Relaxed structures: CdSnBi2

In CdSnBi2, every Cd atom was replaced by Zn, Hg or Pb. Each began in the structure of CdSnBi2, and the atoms and the lattice relaxed within its symmetry.

ZnSnBi2 (Fm-3m), unstable to distortion according to a learned potential, relaxed in PBEsol (VASP):
{"group": "Fm-3m", "cell": {"a": 7.485}, "sites": [["Bi", "8c", 0.25, 0.25, 0.25], ["Sn", "4b", 0, 0, 0.5], ["Zn", "4a", 0, 0, 0]]}

PbSnBi2 (Fm-3m), unstable to distortion according to a learned potential, relaxed in PBEsol (VASP):
{"group": "Fm-3m", "cell": {"a": 7.736}, "sites": [["Bi", "8c", 0.25, 0.25, 0.25], ["Pb", "4a", 0, 0, 0], ["Sn", "4b", 0, 0, 0.5]]}

HgSnBi2 (Fm-3m), held on the lattice of CdSnBi2, relaxed in r2SCAN (VASP):
{"group": "Fm-3m", "cell": {"a": 7.715}, "sites": [["Bi", "8c", 0.25, 0.25, 0.25], ["Hg", "4a", 0, 0, 0], ["Sn", "4b", 0, 0, 0.5]]}

HgSnBi2 (Fm-3m), held on the lattice of CdSnBi2, relaxed in PBEsol (VASP):
{"group": "Fm-3m", "cell": {"a": 7.617}, "sites": [["Bi", "8c", 0.25, 0.25, 0.25], ["Hg", "4a", 0, 0, 0], ["Sn", "4b", 0, 0, 0.5]]}
